Crystal record: RuCoCuAl3 (Amm2)

The starting structure is that of RuAl (Pm-3m), with 1/3 of the Ru replaced by Co and 1/3 of the Ru replaced by Cu in one ordered arrangement.

Method
The geometry is from PBE (Quantum ESPRESSO, 45 Ry cutoff) under symmetry constraints. Values from the machine-learned potential PET-OMat-S follow a separate relaxation.

Computing times, on virtual CPUs of a shared server
Method | k-points | One run
PBE (Quantum ESPRESSO) | 12×9×9 | 4.2 min on 8 CPUs
PET-OMat-S | n/a | under 1 s on 1 CPU
One run is the wall time to compute the 6-atom cell from scratch, at fixed geometry with those k-points, plus any analysis of its bands, orbitals and charges, which differs between methods.

The density of states is a broadened average over interpolated bands, and can be 20% or more from the value at the Fermi level itself. Bulk RuCoCuAl3 was computed with parallel spins. At its relaxed geometry under PBE, one antiparallel start ends within 15 meV per magnetic atom, so the true order is left open.

Structure
The crystal is orthorhombic (Amm2). Its primitive cell in extended XYZ format, in Å:
6
Lattice="3.0013 0 0 0 2.0634 6.2236 0 -2.0634 6.2236" pbc="T T T"
Al 0 0 0.11
Al 0 0 4.094
Al 0 0 8.25
Co 1.501 0 2.136
Cu 1.501 0 10.362
Ru 1.501 0 6.165

Properties
Property | PBE | PET-OMat-S
Formation energy (eV/atom) | −0.498 | −0.522
Spin moment per atom (μB) | 0.07 | n/a
Volume per atom (Å³) | 12.85 | 12.82
Bulk modulus (GPa) | n/a | 159
Density of states at E_F (states/eV per atom) | 0.45 | n/a

It has no band gap in PBE.

Stability
At 0 K, PET-OMat-S finds no imaginary vibration in a supercell of 12 atoms.